Trigonal AgScSeS from first principles

This crystal was built from AgInSe2 (R-3m) by making a 1 + 1 superlattice of Se and S (0001) planes, then replacing In by Sc.

Method
Structure relaxed by HSE06 in our DFT code. Also run on that structure: PBEsol+SOC (our DFT code). Relaxed separately: r2SCAN (our DFT code).

Computing times, on virtual CPUs of a shared AMD EPYC server
Method | k-points | One run
HSE06 (our DFT code) | 11×11×11 | 38 s on 12 CPUs
HSE06 (VASP) | 4×4×4 | not given
r2SCAN (our DFT code) | 12×12×12 | 1.6 min on 1 CPU
PBEsol+SOC (our DFT code) | 12×12×12 | 1.7 min on 1 CPU
v2-sregTM (VASP) | 12×12×12 | not given
HSEsol (VASP) | 4×4×4 | not given
RPA@r2SCAN (VASP) | n/a | not given
One run is the wall time to compute the 4-atom cell from scratch, at fixed geometry with those k-points, plus any analysis of its bands, orbitals and charges, which differs between methods. Semilocal runs correct the energies, forces and stresses of HSE06 (VASP) and HSEsol (VASP) for a coarse k-mesh, and a single run's time leaves them out. The RPA's time for a cell covers about twenty starts of its program, on the primitive cell and several k-meshes, which count as one run.

A machine-learned potential finds that this structure, once disturbed, distorts and gains at least 69 meV per atom. The formation energy's elemental references include the S8 molecule.

Properties
Property | HSE06 | r2SCAN | PBEsol+SOC
Band gap (eV) | 2.12 | 1.43 | 0.98
Formation energy (eV/atom) | −1.326 | −1.337 | n/a
Volume per atom (Å³) | 20.81 | 20.67 | n/a
Harmonic-mean electron mass (m_e) | n/a | 1.220 | n/a
Harmonic-mean hole mass (m_e) | n/a | 0.33 | n/a

In HSE06 the gap is indirect; the valence edge is mainly Se p and S p; the conduction edge is mainly Sc d.

Stability
At 0 K, the machine-learned potential PET-OMAD-S finds it unstable, with imaginary vibration in a supercell of 32 atoms (down to 43i cm⁻¹). The RPA's numerical error is about 5 meV per atom in a crystal with a clear gap and 15 in one without, or at times three times that, so it doesn't resolve smaller differences. In RPA@r2SCAN (VASP), at the HSE06 geometry, this crystal's formation energy from the elements is −1.339 eV/atom.

Structure
{"space_group": "R3m (No. 160, hexagonal axes)", "abc_angstrom": [3.843, 3.843, 19.522], "angles": [90, 90, 120], "sites": [["S", "3a", 0, 0, 0.2411], ["Se", "3a", 0, 0, 0.7581], ["Ag", "3a", 0, 0, 0.996], ["Sc", "3a", 0, 0, 0.5047]]}

Sc has 3 S at 2.60 and 3 Se at 2.71 Å; Ag has 3 S at 2.81 and 3 Se at 2.90 Å.